Relaxed structures: LaTaO4

A uniaxial stress strained LaTaO4 along [100]. Positive strain is tensile. The atoms and the rest of the lattice relaxed, so that the only stress is the imposed one.

LaTaO4 (Cmc21), -3% uniaxial strain along [100], relaxed in r2SCAN (VASP):
{"group": "Cmc2_1", "cell": {"a": 3.837, "b": 14.755, "c": 5.762}, "sites": [["La", "4a", 0, 0.1709, 0.0176], ["O", "4a", 0, 0.0834, 0.4164], ["O", "4a", 0, 0.3002, 0.7655], ["O", "4a", 0, 0.3406, 0.2312], ["O", "4a", 0, 0.4674, 0.6166], ["Ta", "4a", 0, 0.4165, 0.9668]]}

LaTaO4 (Cmc21), -3% uniaxial strain along [100], relaxed in PBEsol (VASP):
{"group": "Cmc2_1", "cell": {"a": 3.826, "b": 14.684, "c": 5.716}, "sites": [["La", "4a", 0, 0.1718, 0.019], ["O", "4a", 0, 0.0842, 0.4148], ["O", "4a", 0, 0.2996, 0.7643], ["O", "4a", 0, 0.3393, 0.2331], ["O", "4a", 0, 0.467, 0.6163], ["Ta", "4a", 0, 0.4161, 0.9665]]}

LaTaO4 (Cmc21), -1.5% uniaxial strain along [100], relaxed in r2SCAN (VASP):
{"group": "Cmc2_1", "cell": {"a": 3.896, "b": 14.752, "c": 5.699}, "sites": [["La", "4a", 0, 0.1715, 0.4862], ["O", "4a", 0, 0.0854, 0.0756], ["O", "4a", 0, 0.3006, 0.7394], ["O", "4a", 0, 0.3385, 0.2688], ["O", "4a", 0, 0.4684, 0.8809], ["Ta", "4a", 0, 0.4157, 0.5353]]}

LaTaO4 (Cmc21), -1.5% uniaxial strain along [100], relaxed in PBEsol (VASP):
{"group": "Cmc2_1", "cell": {"a": 3.886, "b": 14.691, "c": 5.653}, "sites": [["La", "4a", 0, 0.1726, 0.4845], ["O", "4a", 0, 0.0863, 0.0768], ["O", "4a", 0, 0.3, 0.7408], ["O", "4a", 0, 0.3371, 0.267], ["O", "4a", 0, 0.4681, 0.8814], ["Ta", "4a", 0, 0.4153, 0.5355]]}

LaTaO4 (Cmc21), +1.5% uniaxial strain along [100], relaxed in r2SCAN (VASP):
{"group": "Cmc2_1", "cell": {"a": 4.015, "b": 14.711, "c": 5.599}, "sites": [["La", "4a", 0, 0.1719, 0.008], ["O", "4a", 0, 0.0882, 0.4359], ["O", "4a", 0, 0.3011, 0.7535], ["O", "4a", 0, 0.3347, 0.2318], ["O", "4a", 0, 0.4699, 0.6222], ["Ta", "4a", 0, 0.4139, 0.9626]]}

LaTaO4 (Cmc21), +1.5% uniaxial strain along [100], relaxed in PBEsol (VASP):
{"group": "Cmc2_1", "cell": {"a": 4.004, "b": 14.651, "c": 5.553}, "sites": [["La", "4a", 0, 0.173, 0.0099], ["O", "4a", 0, 0.089, 0.4354], ["O", "4a", 0, 0.3004, 0.7518], ["O", "4a", 0, 0.3332, 0.2334], ["O", "4a", 0, 0.4695, 0.6213], ["Ta", "4a", 0, 0.4135, 0.9622]]}

LaTaO4 (Cmc21), +3% uniaxial strain along [100], relaxed in r2SCAN (VASP):
{"group": "Cmc2_1", "cell": {"a": 4.074, "b": 14.676, "c": 5.56}, "sites": [["La", "4a", 0, 0.1717, 0.4933], ["O", "4a", 0, 0.0892, 0.061], ["O", "4a", 0, 0.301, 0.7488], ["O", "4a", 0, 0.3333, 0.2677], ["O", "4a", 0, 0.4704, 0.8772], ["Ta", "4a", 0, 0.4131, 0.5379]]}

LaTaO4 (Cmc21), +3% uniaxial strain along [100], relaxed in PBEsol (VASP):
{"group": "Cmc2_1", "cell": {"a": 4.063, "b": 14.622, "c": 5.513}, "sites": [["La", "4a", 0, 0.1729, 0.4918], ["O", "4a", 0, 0.09, 0.0611], ["O", "4a", 0, 0.3004, 0.7508], ["O", "4a", 0, 0.3317, 0.2662], ["O", "4a", 0, 0.4701, 0.878], ["Ta", "4a", 0, 0.4127, 0.5382]]}

LaTaO4 (Cmc21), +3% uniaxial strain along [100], other dimensions held, relaxed in r2SCAN (VASP):
{"group": "Cmc2_1", "cell": {"a": 4.074, "b": 14.732, "c": 5.646}, "sites": [["La", "4a", 0, 0.1731, 0.4898], ["O", "4a", 0, 0.089, 0.0657], ["O", "4a", 0, 0.3014, 0.7474], ["O", "4a", 0, 0.3342, 0.2708], ["O", "4a", 0, 0.4714, 0.8744], ["Ta", "4a", 0, 0.4138, 0.5379]]}

LaTaO4 (Cmc21), +3% uniaxial strain along [100], other dimensions held, relaxed in PBEsol (VASP):
{"group": "Cmc2_1", "cell": {"a": 4.063, "b": 14.676, "c": 5.599}, "sites": [["La", "4a", 0, 0.1745, 0.4879], ["O", "4a", 0, 0.09, 0.0661], ["O", "4a", 0, 0.3008, 0.7495], ["O", "4a", 0, 0.3325, 0.2694], ["O", "4a", 0, 0.4713, 0.8746], ["Ta", "4a", 0, 0.4133, 0.5384]]}
